Relaxed structures: Cd2HgS2Te

In Cd2HgS2Te, every Cd atom was replaced by Zn or Pb. Each began in the structure of Cd2HgS2Te, and the atoms and the lattice relaxed within its symmetry.

Cd2HgS2Te (P3m1), relaxed in PBEsol (GPAW):
{"group": "P3m1", "cell": {"a": 4.272, "c": 10.532}, "sites": [["Cd", "1a", 0, 0, 0.3094], ["Cd", "1b", "1/3", "2/3", 0.9998], ["Hg", "1c", "2/3", "1/3", 0.6922], ["S", "1b", "1/3", "2/3", 0.2405], ["S", "1c", "2/3", "1/3", 0.9322], ["Te", "1a", 0, 0, 0.5759]]}

Cd2HgS2Te (P3m1), relaxed in PBE+D3(BJ) (VASP):
{"group": "P3m1", "cell": {"a": 4.3, "c": 10.599}, "sites": [["Cd", "1a", 0, 0, 0.3092], ["Cd", "1b", "1/3", "2/3", 0.9994], ["Hg", "1c", "2/3", "1/3", 0.6927], ["S", "1b", "1/3", "2/3", 0.2404], ["S", "1c", "2/3", "1/3", 0.9323], ["Te", "1a", 0, 0, 0.576]]}

Cd2HgS2Te (P3m1), relaxed in PBE (CP2K):
{"group": "P3m1", "cell": {"a": 4.371, "c": 10.781}, "sites": [["Cd", "1a", 0, 0, 0.3091], ["Cd", "1b", "1/3", "2/3", 0], ["Hg", "1c", "2/3", "1/3", 0.6928], ["S", "1b", "1/3", "2/3", 0.2398], ["S", "1c", "2/3", "1/3", 0.932], ["Te", "1a", 0, 0, 0.5763]]}

Zn2HgS2Te (P3m1), relaxed in r2SCAN (VASP):
{"group": "P3m1", "cell": {"a": 4.049, "c": 10.288}, "sites": [["Hg", "1c", "2/3", "1/3", 0.701], ["S", "1b", "1/3", "2/3", 0.2361], ["S", "1c", "2/3", "1/3", 0.9446], ["Te", "1a", 0, 0, 0.5579], ["Zn", "1a", 0, 0, 0.3017], ["Zn", "1b", "1/3", "2/3", 0.0087]]}

Pb2HgS2Te (P3m1), unstable to distortion according to a learned potential, relaxed in PBE+D3(BJ) (VASP):
{"group": "P3m1", "cell": {"a": 4.882, "c": 8.768}, "sites": [["Hg", "1c", "2/3", "1/3", 0.6765], ["Pb", "1a", 0, 0, 0.2524], ["Pb", "1b", "1/3", "2/3", 0.9609], ["S", "1b", "1/3", "2/3", 0.2742], ["S", "1c", "2/3", "1/3", 0.9831], ["Te", "1a", 0, 0, 0.6028]]}

Pb2HgS2Te (P3m1), unstable to distortion according to a learned potential, relaxed in r2SCAN (VASP):
{"group": "P3m1", "cell": {"a": 4.909, "c": 9.003}, "sites": [["Hg", "1c", "2/3", "1/3", 0.6821], ["Pb", "1a", 0, 0, 0.259], ["Pb", "1b", "1/3", "2/3", 0.9649], ["S", "1b", "1/3", "2/3", 0.2671], ["S", "1c", "2/3", "1/3", 0.9757], ["Te", "1a", 0, 0, 0.6012]]}

Pb2HgS2Te (P3m1), unstable to distortion according to a learned potential, relaxed in PBE (CP2K):
{"group": "P3m1", "cell": {"a": 4.971, "c": 9.406}, "sites": [["Hg", "1c", "2/3", "1/3", 0.6837], ["Pb", "1a", 0, 0, 0.2708], ["Pb", "1b", "1/3", "2/3", 0.9662], ["S", "1b", "1/3", "2/3", 0.2599], ["S", "1c", "2/3", "1/3", 0.9671], ["Te", "1a", 0, 0, 0.6022]]}

Zn2HgS2Te (P3m1), held on the lattice of Cd2HgS2Te, relaxed in PBEsol (GPAW):
{"group": "P3m1", "cell": {"a": 4.272, "c": 10.532}, "sites": [["Hg", "1c", "2/3", "1/3", 0.6944], ["S", "1b", "1/3", "2/3", 0.2365], ["S", "1c", "2/3", "1/3", 0.9409], ["Te", "1a", 0, 0, 0.564], ["Zn", "1a", 0, 0, 0.3044], ["Zn", "1b", "1/3", "2/3", 0.0097]]}

Zn2HgS2Te (P3m1), held on the lattice of Cd2HgS2Te, relaxed in r2SCAN (VASP):
{"group": "P3m1", "cell": {"a": 4.321, "c": 10.631}, "sites": [["Hg", "1c", "2/3", "1/3", 0.6945], ["S", "1b", "1/3", "2/3", 0.2356], ["S", "1c", "2/3", "1/3", 0.9414], ["Te", "1a", 0, 0, 0.564], ["Zn", "1a", 0, 0, 0.3041], ["Zn", "1b", "1/3", "2/3", 0.0103]]}
